Orthorhombic Ag2CdGeSe2Te2 from first principles

The starting structure is a calculated one from the Open Quantum Materials Database.

Structure relaxed by PBEsol in a DFT program. Also run on that structure: the hybrid HSE06 and the hybrid HISS+SOC. Relaxed separately: the machine-learned potential MACE-MPA-0+D3(BJ).

Computing times, on virtual CPUs of a shared AMD EPYC server
Method | k-points | One run
PBEsol | 5×5×5 | 72 s on 1 CPU
r2SCAN | 5×5×5 | 33 s on 1 CPU
HSE06 | 3×3×3 | 98 s on 1 CPU
HISS+SOC | 3×3×3 | 3.5 min on 4 CPUs
MACE-MPA-0+D3(BJ) | n/a | under 1 s on 1 CPU
One run is the wall time to compute the 8-atom cell from scratch, at fixed geometry with those k-points, plus any analysis of its bands, orbitals and charges, which differs between methods.

HISS is a doubly range-separated hybrid on PBE, with exact exchange only at middle range.

data_Ag2CdGeSe2Te2
_symmetry_space_group_name_H-M 'Fmm2'
_symmetry_Int_Tables_number 42
_cell_length_a 8.517
_cell_length_b 8.755
_cell_length_c 12.178
_cell_angle_alpha 90
_cell_angle_beta 90
_cell_angle_gamma 90
loop_
_atom_site_label
_atom_site_fract_x
_atom_site_fract_y
_atom_site_fract_z
Ge1 0 0 0.7326
Se1 0.2712 0 0.1138
Ag1 0.25 0.25 0.0012
Cd1 0 0 0.23
Te1 0 0.2637 0.362

Cd has 2 Se at 2.71 and 2 Te at 2.81 Å; Ag has 2 Se at 2.59 and 2 Te at 2.72 Å; Ge has 2 Se at 2.43 and 2 Te at 2.60 Å.

Property | Method and value
Band gap (eV) | PBEsol gives 0.00, HSE06 gives 0.44, HISS+SOC gives 0.62
Formation energy (eV/atom) | PBEsol gives −0.169, MACE-MPA-0+D3(BJ) gives −0.172
Volume per atom (Å³) | PBEsol gives 28.37, MACE-MPA-0+D3(BJ) gives 28.82
Bulk modulus (GPa) | PBEsol gives 51, MACE-MPA-0+D3(BJ) gives 44
Shear modulus (GPa) | PBEsol gives 14, MACE-MPA-0+D3(BJ) gives 5
Debye temperature from elasticity (K) | PBEsol gives 170, MACE-MPA-0+D3(BJ) gives 104
Highest TO phonon at Γ (cm⁻¹) | PBEsol gives 238, MACE-MPA-0+D3(BJ) gives 222

It has no band gap in PBEsol.

At 0 K, PBEsol finds no imaginary vibration at the zone centre.